Relaxed structures: Ga4SeS3

In Ga4SeS3, one Ga atom in 24 (site 4 of 4) was replaced by Zn, Ge or Pb. All runs used one cell of 48 atoms, in which the atoms and the lattice relaxed.

Ga4SeS3 (P-6m2), relaxed in r2SCAN+D3(BJ):
{"group": "P-6m2", "cell": {"a": 3.623, "c": 31.38}, "sites": [["Ga", "2g", 0, 0, 0.0388], ["Ga", "2g", 0, 0, 0.4612], ["Ga", "2h", "1/3", "2/3", 0.2072], ["Ga", "2h", "1/3", "2/3", 0.2846], ["S", "2g", 0, 0, 0.1738], ["S", "2h", "1/3", "2/3", 0.0722], ["S", "2h", "1/3", "2/3", 0.4278], ["Se", "2g", 0, 0, 0.3233]]}

Ga4SeS3 (P-6m2), relaxed in rVV10:
{"group": "P-6m2", "cell": {"a": 3.7, "c": 31.374}, "sites": [["Ga", "2g", 0, 0, 0.0395], ["Ga", "2g", 0, 0, 0.4605], ["Ga", "2h", "1/3", "2/3", 0.2065], ["Ga", "2h", "1/3", "2/3", 0.2854], ["S", "2g", 0, 0, 0.1726], ["S", "2h", "1/3", "2/3", 0.0734], ["S", "2h", "1/3", "2/3", 0.4265], ["Se", "2g", 0, 0, 0.325]]}

Ga4SeS3 (P-6m2), relaxed in r2SCAN+rVV10:
{"group": "P-6m2", "cell": {"a": 3.624, "c": 31.403}, "sites": [["Ga", "2g", 0, 0, 0.0388], ["Ga", "2g", 0, 0, 0.4612], ["Ga", "2h", "1/3", "2/3", 0.2073], ["Ga", "2h", "1/3", "2/3", 0.2848], ["S", "2g", 0, 0, 0.1738], ["S", "2h", "1/3", "2/3", 0.0723], ["S", "2h", "1/3", "2/3", 0.4277], ["Se", "2g", 0, 0, 0.3235]]}

Zn substituting for Ga (site 4 of 4) in Ga4SeS3 (P-6m2), 1 in 24, spin-polarized, relaxed in r2SCAN+D3(BJ):
{"group": "P31m", "cell": {"a": 6.296, "c": 30.937}, "sites": [["Ga", "1a", 0, 0, 0.0397], ["Ga", "1a", 0, 0, 0.5362], ["Ga", "1a", 0, 0, 0.9609], ["Ga", "2b", "1/3", "2/3", 0.0397], ["Ga", "2b", "1/3", "2/3", 0.4598], ["Ga", "2b", "1/3", "2/3", 0.5386], ["Ga", "2b", "1/3", "2/3", 0.9609], ["Ga", "3c", 0, 0.6665, 0.791], ["Ga", "3c", 0, 0.6665, 0.2096], ["Ga", "3c", 0, 0.6666, 0.7124], ["Ga", "3c", 0, 0.6666, 0.2882], ["S", "1a", 0, 0, 0.1759], ["S", "1a", 0, 0, 0.8246], ["S", "2b", "1/3", "2/3", 0.1758], ["S", "2b", "1/3", "2/3", 0.8247], ["S", "3c", 0, 0.6598, 0.4281], ["S", "3c", 0, 0.6667, 0.0733], ["S", "3c", 0, 0.6667, 0.9273], ["S", "3c", 0, 0.6673, 0.5718], ["Se", "1a", 0, 0, 0.3269], ["Se", "1a", 0, 0, 0.6736], ["Se", "2b", "1/3", "2/3", 0.327], ["Se", "2b", "1/3", "2/3", 0.6735], ["Zn", "1a", 0, 0, 0.457]]}

Zn substituting for Ga (site 4 of 4) in Ga4SeS3 (P-6m2), 1 in 24, spin-polarized, relaxed in rVV10:
{"group": "P31m", "cell": {"a": 6.427, "c": 30.992}, "sites": [["Ga", "1a", 0, 0, 0.0403], ["Ga", "1a", 0, 0, 0.5364], ["Ga", "1a", 0, 0, 0.9602], ["Ga", "2b", "1/3", "2/3", 0.0403], ["Ga", "2b", "1/3", "2/3", 0.4595], ["Ga", "2b", "1/3", "2/3", 0.5397], ["Ga", "2b", "1/3", "2/3", 0.9602], ["Ga", "3c", 0, 0.6665, 0.7922], ["Ga", "3c", 0, 0.6665, 0.2882], ["Ga", "3c", 0, 0.6666, 0.2083], ["Ga", "3c", 0, 0.6667, 0.7122], ["S", "1a", 0, 0, 0.174], ["S", "1a", 0, 0, 0.8264], ["S", "2b", "1/3", "2/3", 0.174], ["S", "2b", "1/3", "2/3", 0.8264], ["S", "3c", 0, 0.6592, 0.4271], ["S", "3c", 0, 0.6667, 0.9261], ["S", "3c", 0, 0.6667, 0.0744], ["S", "3c", 0, 0.6668, 0.5734], ["Se", "1a", 0, 0, 0.3278], ["Se", "1a", 0, 0, 0.6726], ["Se", "2b", "1/3", "2/3", 0.3278], ["Se", "2b", "1/3", "2/3", 0.6725], ["Zn", "1a", 0, 0, 0.4561]]}

Zn substituting for Ga (site 4 of 4) in Ga4SeS3 (P-6m2), 1 in 24, spin-polarized, relaxed in r2SCAN+rVV10:
{"group": "P31m", "cell": {"a": 6.298, "c": 30.953}, "sites": [["Ga", "1a", 0, 0, 0.0397], ["Ga", "1a", 0, 0, 0.5362], ["Ga", "1a", 0, 0, 0.9609], ["Ga", "2b", "1/3", "2/3", 0.0397], ["Ga", "2b", "1/3", "2/3", 0.4598], ["Ga", "2b", "1/3", "2/3", 0.5386], ["Ga", "2b", "1/3", "2/3", 0.9609], ["Ga", "3c", 0, 0.6665, 0.791], ["Ga", "3c", 0, 0.6665, 0.2096], ["Ga", "3c", 0, 0.6666, 0.7123], ["Ga", "3c", 0, 0.6666, 0.2882], ["S", "1a", 0, 0, 0.1759], ["S", "1a", 0, 0, 0.8246], ["S", "2b", "1/3", "2/3", 0.1758], ["S", "2b", "1/3", "2/3", 0.8247], ["S", "3c", 0, 0.6598, 0.428], ["S", "3c", 0, 0.6667, 0.0734], ["S", "3c", 0, 0.6667, 0.9272], ["S", "3c", 0, 0.6673, 0.5719], ["Se", "1a", 0, 0, 0.3271], ["Se", "1a", 0, 0, 0.6735], ["Se", "2b", "1/3", "2/3", 0.3271], ["Se", "2b", "1/3", "2/3", 0.6733], ["Zn", "1a", 0, 0, 0.457]]}

Ge substituting for Ga (site 4 of 4) in Ga4SeS3 (P-6m2), 1 in 24, spin-polarized, relaxed in r2SCAN+D3(BJ):
{"group": "P31m", "cell": {"a": 6.293, "c": 31.326}, "sites": [["Ga", "1a", 0, 0, 0.039], ["Ga", "1a", 0, 0, 0.539], ["Ga", "1a", 0, 0, 0.9612], ["Ga", "2b", "1/3", "2/3", 0.039], ["Ga", "2b", "1/3", "2/3", 0.4621], ["Ga", "2b", "1/3", "2/3", 0.5395], ["Ga", "2b", "1/3", "2/3", 0.9611], ["Ga", "3c", 0, 0.6665, 0.7151], ["Ga", "3c", 0, 0.6666, 0.7927], ["Ga", "3c", 0, 0.667, 0.2852], ["Ga", "3c", 0, 0.6671, 0.2075], ["Ge", "1a", 0, 0, 0.4562], ["S", "1a", 0, 0, 0.1741], ["S", "1a", 0, 0, 0.8259], ["S", "2b", "1/3", "2/3", 0.1743], ["S", "2b", "1/3", "2/3", 0.826], ["S", "3c", 0, 0.647, 0.4267], ["S", "3c", 0, 0.6663, 0.5727], ["S", "3c", 0, 0.6666, 0.0722], ["S", "3c", 0, 0.6667, 0.9279], ["Se", "1a", 0, 0, 0.324], ["Se", "1a", 0, 0, 0.6766], ["Se", "2b", "1/3", "2/3", 0.3237], ["Se", "2b", "1/3", "2/3", 0.6765]]}

Ge substituting for Ga (site 4 of 4) in Ga4SeS3 (P-6m2), 1 in 24, spin-polarized, relaxed in rVV10:
{"group": "P31m", "cell": {"a": 6.429, "c": 31.334}, "sites": [["Ga", "1a", 0, 0, 0.0396], ["Ga", "1a", 0, 0, 0.5411], ["Ga", "1a", 0, 0, 0.9604], ["Ga", "2b", "1/3", "2/3", 0.0396], ["Ga", "2b", "1/3", "2/3", 0.4613], ["Ga", "2b", "1/3", "2/3", 0.5404], ["Ga", "2b", "1/3", "2/3", 0.9604], ["Ga", "3c", 0, 0.6665, 0.7148], ["Ga", "3c", 0, 0.6666, 0.7938], ["Ga", "3c", 0, 0.6668, 0.2853], ["Ga", "3c", 0, 0.667, 0.2062], ["Ge", "1a", 0, 0, 0.456], ["S", "1a", 0, 0, 0.1723], ["S", "1a", 0, 0, 0.8276], ["S", "2b", "1/3", "2/3", 0.1725], ["S", "2b", "1/3", "2/3", 0.8276], ["S", "3c", 0, 0.6476, 0.425], ["S", "3c", 0, 0.6626, 0.5745], ["S", "3c", 0, 0.6667, 0.0734], ["S", "3c", 0, 0.6667, 0.9267], ["Se", "1a", 0, 0, 0.3249], ["Se", "1a", 0, 0, 0.6754], ["Se", "2b", "1/3", "2/3", 0.3247], ["Se", "2b", "1/3", "2/3", 0.6753]]}

Ge substituting for Ga (site 4 of 4) in Ga4SeS3 (P-6m2), 1 in 24, spin-polarized, relaxed in r2SCAN+rVV10:
{"group": "P31m", "cell": {"a": 6.295, "c": 31.337}, "sites": [["Ga", "1a", 0, 0, 0.039], ["Ga", "1a", 0, 0, 0.5389], ["Ga", "1a", 0, 0, 0.9612], ["Ga", "2b", "1/3", "2/3", 0.039], ["Ga", "2b", "1/3", "2/3", 0.462], ["Ga", "2b", "1/3", "2/3", 0.5394], ["Ga", "2b", "1/3", "2/3", 0.9612], ["Ga", "3c", 0, 0.6665, 0.7151], ["Ga", "3c", 0, 0.6665, 0.7928], ["Ga", "3c", 0, 0.667, 0.2852], ["Ga", "3c", 0, 0.6671, 0.2075], ["Ge", "1a", 0, 0, 0.456], ["S", "1a", 0, 0, 0.174], ["S", "1a", 0, 0, 0.8261], ["S", "2b", "1/3", "2/3", 0.1742], ["S", "2b", "1/3", "2/3", 0.8261], ["S", "3c", 0, 0.6471, 0.4264], ["S", "3c", 0, 0.6664, 0.5727], ["S", "3c", 0, 0.6666, 0.0724], ["S", "3c", 0, 0.6667, 0.9279], ["Se", "1a", 0, 0, 0.324], ["Se", "1a", 0, 0, 0.6765], ["Se", "2b", "1/3", "2/3", 0.3237], ["Se", "2b", "1/3", "2/3", 0.6764]]}

Pb substituting for Ga (site 4 of 4) in Ga4SeS3 (P-6m2), 1 in 24, spin-polarized, relaxed in r2SCAN+D3(BJ):
{"group": "P31m", "cell": {"a": 6.331, "c": 31.42}, "sites": [["Ga", "1a", 0, 0, 0.0388], ["Ga", "1a", 0, 0, 0.5468], ["Ga", "1a", 0, 0, 0.9612], ["Ga", "2b", "1/3", "2/3", 0.0388], ["Ga", "2b", "1/3", "2/3", 0.4617], ["Ga", "2b", "1/3", "2/3", 0.5397], ["Ga", "2b", "1/3", "2/3", 0.9612], ["Ga", "3c", 0, 0.6666, 0.7164], ["Ga", "3c", 0, 0.6668, 0.7938], ["Ga", "3c", 0, 0.6679, 0.2835], ["Ga", "3c", 0, 0.6681, 0.2061], ["Pb", "1a", 0, 0, 0.456], ["S", "1a", 0, 0, 0.1727], ["S", "1a", 0, 0, 0.8267], ["S", "2b", "1/3", "2/3", 0.1734], ["S", "2b", "1/3", "2/3", 0.8266], ["S", "3c", 0, 0.6096, 0.4239], ["S", "3c", 0, 0.657, 0.5749], ["S", "3c", 0, 0.6666, 0.0716], ["S", "3c", 0, 0.6667, 0.9283], ["Se", "1a", 0, 0, 0.3223], ["Se", "1a", 0, 0, 0.6782], ["Se", "2b", "1/3", "2/3", 0.3213], ["Se", "2b", "1/3", "2/3", 0.6783]]}

Pb substituting for Ga (site 4 of 4) in Ga4SeS3 (P-6m2), 1 in 24, spin-polarized, relaxed in rVV10 (doubtful):
{"group": "P31m", "cell": {"a": 6.466, "c": 31.373}, "sites": [["Ga", "1a", 0, 0, 0.0395], ["Ga", "1a", 0, 0, 0.5464], ["Ga", "1a", 0, 0, 0.9603], ["Ga", "2b", "1/3", "2/3", 0.0395], ["Ga", "2b", "1/3", "2/3", 0.4618], ["Ga", "2b", "1/3", "2/3", 0.5411], ["Ga", "2b", "1/3", "2/3", 0.9603], ["Ga", "3c", 0, 0.6663, 0.7158], ["Ga", "3c", 0, 0.6666, 0.7948], ["Ga", "3c", 0, 0.6676, 0.284], ["Ga", "3c", 0, 0.668, 0.205], ["Pb", "1a", 0, 0, 0.4537], ["S", "1a", 0, 0, 0.1711], ["S", "1a", 0, 0, 0.8281], ["S", "2b", "1/3", "2/3", 0.1718], ["S", "2b", "1/3", "2/3", 0.8282], ["S", "3c", 0, 0.6074, 0.4229], ["S", "3c", 0, 0.6572, 0.5764], ["S", "3c", 0, 0.6666, 0.0729], ["S", "3c", 0, 0.6667, 0.9269], ["Se", "1a", 0, 0, 0.3238], ["Se", "1a", 0, 0, 0.6768], ["Se", "2b", "1/3", "2/3", 0.3228], ["Se", "2b", "1/3", "2/3", 0.6766]]}

Pb substituting for Ga (site 4 of 4) in Ga4SeS3 (P-6m2), 1 in 24, spin-polarized, relaxed in r2SCAN+rVV10:
{"group": "P31m", "cell": {"a": 6.332, "c": 31.432}, "sites": [["Ga", "1a", 0, 0, 0.0388], ["Ga", "1a", 0, 0, 0.5468], ["Ga", "1a", 0, 0, 0.9612], ["Ga", "2b", "1/3", "2/3", 0.0388], ["Ga", "2b", "1/3", "2/3", 0.4616], ["Ga", "2b", "1/3", "2/3", 0.5397], ["Ga", "2b", "1/3", "2/3", 0.9611], ["Ga", "3c", 0, 0.6666, 0.7166], ["Ga", "3c", 0, 0.6668, 0.794], ["Ga", "3c", 0, 0.6679, 0.2833], ["Ga", "3c", 0, 0.668, 0.2059], ["Pb", "1a", 0, 0, 0.456], ["S", "1a", 0, 0, 0.1725], ["S", "1a", 0, 0, 0.827], ["S", "2b", "1/3", "2/3", 0.1732], ["S", "2b", "1/3", "2/3", 0.8269], ["S", "3c", 0, 0.6096, 0.4238], ["S", "3c", 0, 0.657, 0.575], ["S", "3c", 0, 0.6666, 0.0717], ["S", "3c", 0, 0.6667, 0.9282], ["Se", "1a", 0, 0, 0.3222], ["Se", "1a", 0, 0, 0.6783], ["Se", "2b", "1/3", "2/3", 0.3212], ["Se", "2b", "1/3", "2/3", 0.6784]]}
